Relaxed structures: W3Mo4

Films of W3Mo4 with (001) faces were cut to different thicknesses. Each has the bulk's composition, and bare surfaces. Indices refer to the conventional cell of the ordered crystal (C2/m). On the cubic axes of the simpler crystal in which Mo and W aren't told apart, (001) is of the type {411}. The in-plane lattice was held at the bulk's, and all atoms relaxed.

The (001) surface of W3Mo4 (C2/m), 5.2 Å film, relaxed in PBE (GPAW):
7
Lattice="4.4807 0 0 -2.2404 4.7549 0 0 0 17.4874" pbc="T T F"
Mo 0 3.673 6.655
Mo 0 1.224 7.342
W 2.24 3.205 7.968
W 2.24 0.531 8.744
W 0 2.611 9.52
Mo 2.24 4.592 10.146
Mo 2.24 2.144 10.833

The (001) surface of W3Mo4 (C2/m), 10.5 Å film, relaxed in PBE (GPAW):
14
Lattice="4.4807 0 0 -2.2404 4.7549 0 0 0 22.7219" pbc="T T F"
Mo 0 3.644 6.695
Mo 0 1.15 7.331
W 2.24 3.187 7.999
W 2.24 0.533 8.706
W 0 2.611 9.518
Mo 2.24 4.735 10.232
Mo 2.24 2.103 10.997
Mo 0 4.244 11.725
Mo 0 1.613 12.489
W 2.24 3.737 13.204
W 2.24 1.06 14.016
W 0 3.161 14.723
Mo 0 0.443 15.391
Mo 2.24 2.703 16.027

The (001) surface of W3Mo4 (C2/m), 15.7 Å film, relaxed in PBE (GPAW):
21
Lattice="4.4807 0 0 -2.2404 4.7549 0 0 0 27.9564" pbc="T T F"
Mo 0 3.646 6.699
Mo 0 1.159 7.343
W 2.24 3.189 7.995
W 2.24 0.535 8.702
W 0 2.613 9.52
Mo 2.24 4.736 10.249
Mo 2.24 2.107 10.993
Mo 0 4.235 11.729
Mo 0 1.597 12.493
W 2.24 3.713 13.233
W 2.24 1.062 13.978
W 0 3.166 14.723
Mo 0 0.526 15.463
Mo 2.24 2.644 16.227
Mo 2.24 0.016 16.963
Mo 0 2.143 17.708
W 2.24 4.266 18.437
W 2.24 1.589 19.254
W 0 3.69 19.961
Mo 0 0.964 20.614
Mo 2.24 3.232 21.257
